Relaxed structures: CuTlSe2

Films of CuTlSe2 with (110) faces were cut to different thicknesses. Each has the bulk's composition, and bare surfaces. The in-plane lattice was held at the bulk's, and all atoms relaxed.

The (110) surface of CuTlSe2 (I-42d), 4.1 Å film, relaxed in PBEsol (GPAW):
8
Lattice="7.1943 0.0002 0 -2.4507 6.764 0 0 0 15.4495" pbc="T T F"
Se 3.961 2.649 6.502
Se -1.282 5.552 6.557
Tl 3.304 0.23 7.169
Cu 5.914 3.405 7.503
Cu 2.317 3.405 7.946
Tl 6.902 0.231 8.28
Se 0.364 2.649 8.947
Se 2.315 5.553 8.893

The (110) surface of CuTlSe2 (I-42d), 6.2 Å film, relaxed in PBEsol (GPAW):
12
Lattice="7.1943 0.0002 0 -2.4507 6.764 0 0 0 17.5149" pbc="T T F"
Se -1.267 5.748 6.516
Se 3.713 2.766 6.598
Tl 3.415 0.262 7.188
Cu 5.787 3.535 7.254
Se 0.326 2.643 8.55
Cu 2.76 3.11 8.757
Tl -2.421 6.743 8.757
Se 2.369 5.557 8.965
Cu 3.392 0.12 10.26
Tl 5.66 3.464 10.327
Se 3.408 2.33 10.917
Se -1.092 5.998 10.999

The (110) surface of CuTlSe2 (I-42d), 8.3 Å film, relaxed in PBEsol (GPAW):
16
Lattice="7.1943 0.0002 0 -2.4507 6.764 0 0 0 19.5803" pbc="T T F"
Se 3.682 2.749 6.549
Se -1.285 5.706 6.517
Tl 3.397 0.249 7.164
Cu 5.719 3.519 7.286
Se 0.212 2.619 8.61
Cu 2.552 3.267 8.569
Tl 4.762 6.701 8.738
Se 2.307 5.629 9.017
Se 3.532 2.247 10.563
Tl 5.988 3.319 10.843
Se -1.014 6.001 10.97
Cu 1.326 6.649 11.011
Cu 6.945 0.137 12.294
Tl 2.172 3.631 12.417
Se 2.457 6.131 13.031
Se -0.06 2.324 13.063
